Relaxed structures: W2MoO9

In W2MoO9, every W atom was replaced by S or Te. Each began in the structure of W2MoO9, and the atoms and the lattice relaxed within its symmetry.

Te2MoO9 (P4/mmm), unstable to distortion according to a learned potential, relaxed in PBE (GPAW) (doubtful):
{"group": "P4/mmm", "cell": {"a": 3.814, "c": 11.436}, "sites": [["Mo", "1a", 0, 0, 0], ["O", "1b", 0, 0, 0.5], ["O", "2f", 0, 0.5, 0], ["O", "2g", 0, 0, 0.1654], ["O", "4i", 0, 0.5, 0.3306], ["Te", "2g", 0, 0, 0.3332]]}

Te2MoO9 (P4/mmm), held on the lattice of W2MoO9, relaxed in PBE (GPAW):
{"group": "P4/mmm", "cell": {"a": 3.823, "c": 11.469}, "sites": [["Mo", "1a", 0, 0, 0], ["O", "1b", 0, 0, 0.5], ["O", "2f", 0, 0.5, 0], ["O", "2g", 0, 0, 0.1652], ["O", "4i", 0, 0.5, 0.3304], ["Te", "2g", 0, 0, 0.3331]]}
